Relaxed structures: Sc2YInAl2N6

The amount of C in Sc2YInAl2N6 was varied, by putting it in place of one N atom (site 2 of 6) in cells of 36, 24 and 12 atoms. In each cell the atoms and the lattice relaxed.

C substituting for N (site 2 of 6) in Sc2YInAl2N6 (P1), 5.56% C, spin-polarized, relaxed in PBE:
36
Lattice="0.0181 -6.0569 5.1638 -5.2832 3.0371 5.1566 -5.2958 -3.0234 -5.1756" pbc="T T T"
Al -5.266 -5.081 -2.51
Sc -3.546 -1.976 -2.474
Y -6.975 -1.973 -2.373
N -3.735 -4.025 -2.022
Al -5.237 -7 0.045
Sc -3.635 -4.027 0.115
In -1.761 -1.065 0.142
Sc -8.912 -1.017 0.116
Al -5.264 -0.95 0.06
In -7.016 -4.116 0.154
N -6.949 -1.863 0.398
N -3.725 -1.968 0.624
N -5.227 -5.231 0.758
Al -5.244 -5.091 2.663
Sc -8.809 -5.005 2.716
Al -5.264 0.979 2.671
Y -1.677 -4.997 2.767
Y -6.996 -1.976 2.762
Sc -3.545 -1.989 2.754
N -6.895 -4.225 3.096
N -1.625 -1.206 3.096
N -3.71 -4.049 3.182
N -5.116 -6.855 3.336
N -10.415 -3.813 3.313
N -5.164 -0.797 3.339
Al -5.334 -0.894 5.228
In -6.996 -4.091 5.302
Sc -3.588 -4.149 5.298
N -1.618 -4.917 5.595
N -6.999 -1.85 5.57
N -8.977 -5.002 5.721
C -3.713 -1.979 5.675
N -5.261 -5.249 5.938
N -5.289 0.87 5.916
N -6.9 -4.212 8.242
N -3.702 -4.045 8.327

C substituting for N (site 2 of 6) in Sc2YInAl2N6 (P1), 8.33% C, spin-polarized, relaxed in PBE:
24
Lattice="-5.3021 -3.0258 -0.0125 -0.0043 6.0821 5.1629 -0.0184 6.0605 -5.1366" pbc="T T T"
In -1.785 4.988 -4.983
N -3.753 4.087 -4.518
Al -5.291 0.97 -2.488
Sc -3.563 4.07 -2.384
Y -1.726 7.13 -2.327
N -1.638 4.87 -2.052
N -3.733 1.993 -2.003
N -5.172 5.277 -1.804
Al -5.28 -0.96 0.062
Sc -3.616 1.913 0.117
Al -0.061 8.213 0.098
In -1.731 4.988 0.181
Sc -3.673 8.108 0.157
N -1.655 1.133 0.434
N -1.726 7.266 0.417
C -3.733 4.089 0.484
N -5.273 0.805 0.769
N -0.026 9.975 0.784
Al -5.272 0.994 2.666
Sc -3.554 4.111 2.694
Y -1.698 7.125 2.768
N -1.636 4.868 3.099
N -3.745 2.053 3.153
N -5.167 5.278 3.335

C substituting for N (site 2 of 6) in Sc2YInAl2N6 (P1), 16.7% C, spin-polarized, relaxed in PBE:
12
Lattice="0.0125 0.0102 4.9461 0.0223 -6.1744 -0.0124 5.4307 -3.1065 0.0046" pbc="T T T"
Al 5.411 -7.129 0.093
In 3.649 -4.2 0.247
Sc 1.72 -1.123 0.199
N 3.729 -8.089 0.352
C 1.634 -5.103 0.432
N 0.017 -2.23 0.674
Al 0.045 -2.09 2.577
Y 3.73 -8.205 2.721
Sc 1.821 -5.109 2.731
N 3.798 -4.318 2.912
N 1.624 -1.046 2.954
N 0.158 -3.897 3.129
